Computed properties of BaSrYAsO6 (F-43m)

BaSrYAsO6 was modelled from Ba2LuBiO6 (R-3) by replacing Bi by As, then replacing 50% of the Ba by Sr in an ordered pattern, then replacing Lu by Y.

We optimised the atoms and lattice with plane-wave r2SCAN in our DFT code, keeping the symmetry. We then ran G0W0@r2SCAN (VASP) on the result. For comparison we relaxed it with PBEsol (our DFT code).

Computing times, on virtual CPUs of a shared Intel Xeon server
Method | k-points | One run
r2SCAN (our DFT code) | 6×6×6 | 48 s on 1 CPU
PBEsol (our DFT code) | 6×6×6 | 35 s on 1 CPU
r2SCAN+D3(BJ)-ATM (our DFT code) | 6×6×6 | 2.2 min on 1 CPU
MS-B86bl (VASP) | 6×6×6 | not given
DD-PBE0 (VASP) | 3×3×3 | not given
HSE06 (VASP) | 3×3×3 | not given
G0W0@r2SCAN (VASP) | 4×4×4 | not given
QSGW (VASP) | 2×2×2 | not given
G0W0+BSE (VASP) | 5×5×5 | not given
One run is the wall time to compute the 10-atom cell from scratch, at fixed geometry with those k-points, plus any analysis of its bands, orbitals and charges, which differs between methods. One run of DD-PBE0 (VASP) leaves out the run for its permittivity. Semilocal runs correct the energies, forces and stresses of HSE06 (VASP) for a coarse k-mesh, and a single run's time leaves them out. The time of a method with +BSE in its name includes its semilocal bands and screening, but not the run whose gap it borrows.

The G0W0@r2SCAN gap is rough, as its basis and k-mesh aren't fully converged. A static permittivity above about 25 can be sensitive to the pseudopotential for Ba. Programs then differ by 10 to 40%, and two that agree can share an error.

The crystal is cubic (F-43m). Its primitive cell in fractional coordinates:
a, b, c = 5.742, 5.742, 5.742 Å; α, β, γ = 60°, 60°, 60°
O 0.2724 0.7276 0.7276
O 0.7276 0.2724 0.2724
O 0.7276 0.2724 0.7276
O 0.2724 0.7276 0.2724
O 0.7276 0.7276 0.2724
O 0.2724 0.2724 0.7276
Sr 0.25 0.25 0.25
Ba 0.75 0.75 0.75
Y 0 0 0
As 0.5 0.5 0.5

Property | Method and value
Band gap (eV) | r2SCAN gives 4.43, G0W0@r2SCAN gives 6.24, PBEsol gives 3.73
Formation energy (eV/atom) | r2SCAN gives −2.841, PBEsol gives −2.693
Volume per atom (Å³) | r2SCAN gives 13.39, PBEsol gives 13.23
Mean static permittivity | r2SCAN gives 23.5, PBEsol gives 27.5

In r2SCAN the gap is indirect; the valence edge is mainly O p. QSGW tends to overestimate gaps. The self-consistent QSGW in the program VASP gives a band gap of 7.12 eV. Excitons were added by the Bethe-Salpeter equation (G0W0+BSE, in VASP), on PBEsol bands moved rigidly to the gap of G0W0@r2SCAN. In tests, such excitons' binding energies lay up to 35% above those of published calculations. The ions are held still. In a polar crystal their screening weakens the real binding, at times severalfold if it is well under 1 eV. The equation's k-mesh and limited bands can put its refractive index 5% off, or 10% near the absorption edge. Too narrow a borrowed gap puts the excitons too low by as much, and an index too high. In G0W0+BSE, the lowest direct exciton's binding energy is 0.56 eV and the mean refractive index at 589 nm is 2.02. The binding energy counts from the smallest direct gap, and that exciton is dark or weak.

At 0 K, r2SCAN finds no imaginary vibration at the zone centre, though PBEsol finds it unstable, with imaginary vibration at the zone centre (down to 47i cm⁻¹).